Computed properties of SnGeSi8C10 (R3m)

SnGeSi8C10 was modelled from SnSi4C5 (R3m; itself made from SiC by substitution) by replacing 50% of the Sn by Ti in an ordered pattern, then replacing Ti by Ge.

PBEsol: plane-wave DFT, gave the structure
PET-MAD-S 1.6: machine-learned potential, relaxed for itself

Computing times, on virtual CPUs of a shared Intel Xeon (Granite Rapids) server
Method | k-points | One run
PBEsol | 5×5×5 | 79 s on 1 CPU
PET-MAD-S 1.6 | n/a | under 1 s on 1 CPU
One run is the wall time to compute the 20-atom cell from scratch, at fixed geometry with those k-points, plus any analysis of its bands, orbitals and charges, which differs between methods.

The formation energy's elemental references include diamond-cubic C.

Property | Method and value
Band gap (eV) | PBEsol gives 0.78
Formation energy (eV/atom) | PBEsol gives −0.034, PET-MAD-S 1.6 gives −0.094
Volume per atom (Å³) | PBEsol gives 11.01, PET-MAD-S 1.6 gives 11.08
Bulk modulus (GPa) | PBEsol gives 206, PET-MAD-S 1.6 gives 197
Shear modulus (GPa) | PBEsol gives 163, PET-MAD-S 1.6 gives 157

In PBEsol the gap is indirect; the valence edge is mainly C p; the conduction edge is mainly Si p and C s. The tight-binding model GFN1-xTB disagrees on the band gap, giving 2.04 eV.

At 0 K, PET-MAD-S 1.6 finds no imaginary vibration in a supercell of 80 atoms.

Trigonal, R3m (No. 160, hexagonal axes), with a = 3.142 Å, c = 77.274 Å
C 3a (0, 0, 0.0645), 3a (0, 0, 0.5671), 3a (0, 0, 0.2014), 3a (0, 0, 0.6988), 3a (0, 0, 0.3006), 3a (0, 0, 0.8034), 3a (0, 0, 0.4295), 3a (0, 0, 0.9325), 3a (0, 0, 0.9995), 3a (0, 0, 0.5022)
Si 3a (0, 0, 0.0400), 3a (0, 0, 0.5426), 3a (0, 0, 0.1769), 3a (0, 0, 0.6742), 3a (0, 0, 0.4057), 3a (0, 0, 0.9083), 3a (0, 0, 0.4777), 3a (0, 0, 0.9751)
Ge 3a (0, 0, 0.2749)
Sn 3a (0, 0, 0.7750)